Relaxed structures: W3Mo

Films of W3Mo with (100) faces were cut to different thicknesses. Each has the bulk's composition, and bare surfaces. Indices refer to the conventional cell of the ordered crystal (I4/mmm). On the cubic axes of the simpler crystal in which Mo and W aren't told apart, (100) is of the type {110}. The in-plane lattice was held at the bulk's, and all atoms relaxed.

W3Mo (I4/mmm), relaxed in r2SCAN:
{"group": "I4/mmm", "cell": {"a": 4.474, "c": 12.667}, "sites": [["Mo", "4e", 0, 0, 0.3751], ["W", "4c", 0, 0.5, 0], ["W", "4d", 0, 0.5, 0.25], ["W", "4e", 0, 0, 0.125]]}

W3Mo (I4/mmm), relaxed in PBEsol:
{"group": "I4/mmm", "cell": {"a": 4.45, "c": 12.605}, "sites": [["Mo", "4e", 0, 0, 0.3751], ["W", "4c", 0, 0.5, 0], ["W", "4d", 0, 0.5, 0.25], ["W", "4e", 0, 0, 0.125]]}

The (100) surface of W3Mo (I4/mmm), 4.5 Å film, relaxed in r2SCAN:
16
Lattice="12.6668 0 0 0 4.4739 0 0 0 15.2252" pbc="T T F"
Mo 1.604 2.237 6.541
Mo 11.063 2.237 6.541
W 0 0 6.605
W 3.198 0 6.626
W 6.333 0 6.645
W 9.468 0 6.626
W 4.772 2.237 6.572
W 7.895 2.237 6.572
W 0 2.237 8.58
W 3.135 2.237 8.599
W 6.333 2.237 8.621
W 9.532 2.237 8.599
W 1.562 0 8.654
Mo 4.729 0 8.684
Mo 7.938 0 8.684
W 11.105 0 8.654

The (100) surface of W3Mo (I4/mmm), 4.5 Å film, relaxed in PBEsol:
16
Lattice="12.605 0 0 0 4.4505 0 0 0 15.2252" pbc="T T F"
W 0 0 6.61
W 3.177 0 6.628
W 6.302 0 6.643
W 9.428 0 6.628
Mo 1.592 2.225 6.552
W 4.744 2.225 6.573
W 7.861 2.225 6.573
Mo 11.013 2.225 6.552
W 0 2.225 8.582
W 3.126 2.225 8.598
W 6.302 2.225 8.615
W 9.479 2.225 8.598
W 1.558 0 8.652
Mo 4.71 0 8.673
Mo 7.895 0 8.673
W 11.047 0 8.652

The (100) surface of W3Mo (I4/mmm), 6.7 Å film, relaxed in r2SCAN:
24
Lattice="12.6668 0 0 0 4.4739 0 0 0 17.4505" pbc="T T F"
W 0 0 6.577
W 3.176 0 6.577
W 6.333 0 6.578
W 9.491 0 6.577
Mo 1.589 2.237 6.55
W 4.757 2.237 6.551
W 7.91 2.237 6.551
Mo 11.077 2.237 6.55
W 1.585 0 8.725
Mo 4.752 0 8.725
Mo 7.915 0 8.725
W 11.082 0 8.725
W 0 2.237 8.725
W 3.174 2.237 8.725
W 6.333 2.237 8.725
W 9.493 2.237 8.725
W 0 0 10.874
W 3.176 0 10.874
W 6.333 0 10.872
W 9.491 0 10.874
Mo 1.589 2.237 10.9
W 4.757 2.237 10.899
W 7.91 2.237 10.899
Mo 11.077 2.237 10.9

The (100) surface of W3Mo (I4/mmm), 6.7 Å film, relaxed in PBEsol:
24
Lattice="12.605 0 0 0 4.4505 0 0 0 17.4505" pbc="T T F"
W 0 0 6.584
W 3.158 0 6.586
W 6.302 0 6.589
W 9.447 0 6.586
Mo 1.581 2.225 6.561
W 4.733 2.225 6.56
W 7.872 2.225 6.56
Mo 11.024 2.225 6.561
W 1.577 0 8.725
Mo 4.729 0 8.725
Mo 7.876 0 8.725
W 11.028 0 8.725
W 0 2.225 8.725
W 3.159 2.225 8.725
W 6.302 2.225 8.725
W 9.446 2.225 8.725
W 0 0 10.866
W 3.158 0 10.865
W 6.302 0 10.861
W 9.447 0 10.865
Mo 1.581 2.225 10.889
W 4.733 2.225 10.891
W 7.872 2.225 10.891
Mo 11.024 2.225 10.889

The (100) surface of W3Mo (I4/mmm), 8.9 Å film, relaxed in r2SCAN:
32
Lattice="12.6668 0 0 0 4.4739 0 0 0 19.6757" pbc="T T F"
Mo 1.593 2.237 6.535
Mo 11.074 2.237 6.535
W 0 0 6.554
W 3.182 0 6.564
W 6.333 0 6.575
W 9.485 0 6.564
W 4.761 2.237 6.552
W 7.906 2.237 6.552
W 1.584 0 8.709
Mo 4.751 0 8.725
Mo 7.916 0 8.725
W 11.083 0 8.709
W 0 2.237 8.695
W 3.169 2.237 8.708
W 6.333 2.237 8.72
W 9.498 2.237 8.708
W 0 0 10.955
W 3.165 0 10.968
W 6.333 0 10.981
W 9.502 0 10.968
Mo 1.582 2.237 10.95
W 4.749 2.237 10.967
W 7.918 2.237 10.967
Mo 11.085 2.237 10.95
W 1.573 0 13.124
Mo 4.74 0 13.141
Mo 7.927 0 13.141
W 11.094 0 13.124
W 0 2.237 13.1
W 3.151 2.237 13.112
W 6.333 2.237 13.121
W 9.515 2.237 13.112

The (100) surface of W3Mo (I4/mmm), 8.9 Å film, relaxed in PBEsol:
32
Lattice="12.605 0 0 0 4.4505 0 0 0 19.6757" pbc="T T F"
W 0 0 6.572
W 3.164 0 6.581
W 6.302 0 6.591
W 9.441 0 6.581
Mo 1.585 2.225 6.558
W 4.737 2.225 6.57
W 7.868 2.225 6.57
Mo 11.02 2.225 6.558
W 1.577 0 8.718
Mo 4.729 0 8.733
Mo 7.876 0 8.733
W 11.028 0 8.718
W 0 2.225 8.705
W 3.154 2.225 8.717
W 6.302 2.225 8.729
W 9.451 2.225 8.717
W 0 0 10.947
Mo 1.574 2.225 10.943
Mo 11.031 2.225 10.943
W 3.149 0 10.958
W 6.302 0 10.971
W 9.456 0 10.958
W 4.725 2.225 10.958
W 7.88 2.225 10.958
W 1.566 0 13.106
Mo 4.718 0 13.118
Mo 7.887 0 13.118
W 11.039 0 13.106
W 0 2.225 13.084
W 3.138 2.225 13.095
W 6.302 2.225 13.104
W 9.467 2.225 13.095

The (100) surface of W3Mo (I4/mmm), 11.1 Å film, relaxed in r2SCAN:
40
Lattice="12.6668 0 0 0 4.4739 0 0 0 21.901" pbc="T T F"
Mo 1.59 2.237 6.545
Mo 11.077 2.237 6.545
W 0 0 6.565
W 3.18 0 6.569
W 6.333 0 6.573
W 9.487 0 6.569
W 4.758 2.237 6.554
W 7.909 2.237 6.554
W 1.584 0 8.71
Mo 4.751 0 8.713
Mo 7.916 0 8.713
W 11.083 0 8.71
W 0 2.237 8.699
W 3.168 2.237 8.704
W 6.333 2.237 8.707
W 9.498 2.237 8.704
W 0 0 10.95
W 3.164 0 10.95
W 6.333 0 10.95
W 9.503 0 10.95
Mo 1.581 2.237 10.95
W 4.748 2.237 10.95
W 7.919 2.237 10.95
Mo 11.086 2.237 10.95
W 1.584 0 13.191
Mo 4.751 0 13.188
Mo 7.916 0 13.188
W 11.083 0 13.191
W 0 2.237 13.202
W 3.168 2.237 13.197
W 6.333 2.237 13.193
W 9.498 2.237 13.197
W 0 0 15.336
W 3.18 0 15.332
W 6.333 0 15.328
W 9.487 0 15.332
W 4.758 2.237 15.347
W 7.909 2.237 15.347
Mo 1.59 2.237 15.356
Mo 11.077 2.237 15.356

The (100) surface of W3Mo (I4/mmm), 11.1 Å film, relaxed in PBEsol:
40
Lattice="12.605 0 0 0 4.4505 0 0 0 21.901" pbc="T T F"
W 0 0 6.584
W 3.162 0 6.588
W 6.302 0 6.592
W 9.443 0 6.588
Mo 1.581 2.225 6.569
W 4.733 2.225 6.574
W 7.872 2.225 6.574
Mo 11.024 2.225 6.569
W 1.577 0 8.724
Mo 4.728 0 8.726
Mo 7.877 0 8.726
W 11.028 0 8.724
W 0 2.225 8.711
W 3.153 2.225 8.716
W 6.302 2.225 8.72
W 9.452 2.225 8.716
W 0 0 10.95
W 3.149 0 10.95
W 6.302 0 10.95
W 9.456 0 10.95
Mo 1.573 2.225 10.95
W 4.725 2.225 10.95
W 7.88 2.225 10.95
Mo 11.032 2.225 10.95
W 1.577 0 13.177
Mo 4.728 0 13.175
Mo 7.877 0 13.175
W 11.028 0 13.177
W 0 2.225 13.19
W 3.153 2.225 13.185
W 6.302 2.225 13.181
W 9.452 2.225 13.185
W 0 0 15.317
W 3.162 0 15.313
W 6.302 0 15.309
W 9.443 0 15.313
Mo 1.581 2.225 15.332
W 4.733 2.225 15.327
W 7.872 2.225 15.327
Mo 11.024 2.225 15.332
